Relaxed structures: GaSe

Films of GaSe with (11-20) faces were cut to different thicknesses. Each has the bulk's composition, and bare surfaces. The in-plane lattice was held at the bulk's, and all atoms relaxed.

The (11-20) surface of GaSe (P63/mmc), 5.7 Å film, relaxed in PBE (GPAW):
12
Lattice="6.7556 0 0 0 6.6284 0 0 0 16.8321" pbc="T T F"
Se 5.067 1.091 6.581
Ga 0 3.314 6.639
Ga 3.378 3.314 6.639
Se 1.689 5.537 6.581
Ga 0 0 8.416
Ga 3.378 0 8.416
Se 1.689 2.181 8.416
Se 5.067 4.447 8.416
Ga 0 3.314 10.193
Ga 3.378 3.314 10.193
Se 5.067 1.091 10.251
Se 1.689 5.537 10.251

The (11-20) surface of GaSe (P63/mmc), 9.6 Å film, relaxed in PBE (GPAW):
20
Lattice="6.7556 0 0 0 6.6284 0 0 0 20.6642" pbc="T T F"
Ga 0 3.314 6.515
Ga 3.378 3.314 6.515
Se 5.067 0.981 6.59
Se 1.689 5.647 6.59
Ga 0 0 8.232
Ga 3.378 0 8.232
Se 1.689 2.19 8.453
Se 5.067 4.438 8.453
Se 5.067 1.062 10.332
Ga 0 3.314 10.332
Ga 3.378 3.314 10.332
Se 1.689 5.566 10.332
Se 1.689 2.19 12.211
Se 5.067 4.438 12.211
Ga 0 0 12.432
Ga 3.378 0 12.432
Se 5.067 0.981 14.074
Ga 0 3.314 14.149
Ga 3.378 3.314 14.149
Se 1.689 5.647 14.074
